Relaxed structures: ScNbGa2

In ScNbGa2, every Nb atom was replaced by V, Cr, Zr or Ta. Each began in the structure of ScNbGa2, and the atoms and the lattice relaxed within its symmetry.

ScCrGa2 (Pmmm), held on the lattice of ScNbGa2, spin-polarized, relaxed in PBEsol (VASP):
{"group": "Pmmm", "cell": {"a": 2.936, "b": 3.932, "c": 5.833}, "sites": [["Cr", "1h", 0.5, 0.5, 0.5], ["Ga", "2q", 0, 0, 0.2766], ["Sc", "1f", 0.5, 0.5, 0]]}
